Relaxed structures: AgScBr4

One point defect at a time was put into AgScBr4: Ag vacancy; Br interstitial. The perfect cell has 24 atoms. Its lattice was held, and the atoms relaxed.

A neutral Ag vacancy in AgScBr4 (R-3m), 24-atom cell, relaxed in PBE+D3(BJ) (GPAW):
{"group": "R-3m", "cell": {"a": 7.642, "c": 36.387}, "sites": [["Ag", "9e", 0, 0.5, 0], ["Br", "6c", 0, 0, 0.1226], ["Br", "6c", 0, 0, 0.2825], ["Br", "18h", 0.001, 0.5005, 0.1232], ["Br", "18h", 0.001, 0.5005, 0.2923], ["Sc", "3b", 0, 0, 0.5], ["Sc", "9d", 0, 0.5, 0.5]]}

A neutral Br interstitial in AgScBr4 (R-3m), 24-atom cell, relaxed in PBE+D3(BJ) (GPAW):
{"group": "R3m", "cell": {"a": 7.642, "c": 36.387}, "sites": [["Ag", "3a", 0, 0, 0.0128], ["Ag", "9b", 0.167, 0.334, 0.3331], ["Br", "3a", 0, 0, 0.1162], ["Br", "3a", 0, 0, 0.2864], ["Br", "3a", 0, 0, 0.5814], ["Br", "3a", 0, 0, 0.7138], ["Br", "3a", 0, 0, 0.8707], ["Br", "9b", 0.0246, 0.5123, 0.1231], ["Br", "9b", 0.0491, 0.5245, 0.8706], ["Br", "9b", 0.1755, 0.351, 0.0487], ["Br", "9b", 0.1886, 0.3773, 0.6281], ["Sc", "3a", 0, 0, 0.5129], ["Sc", "9b", 0.167, 0.334, 0.8258]]}
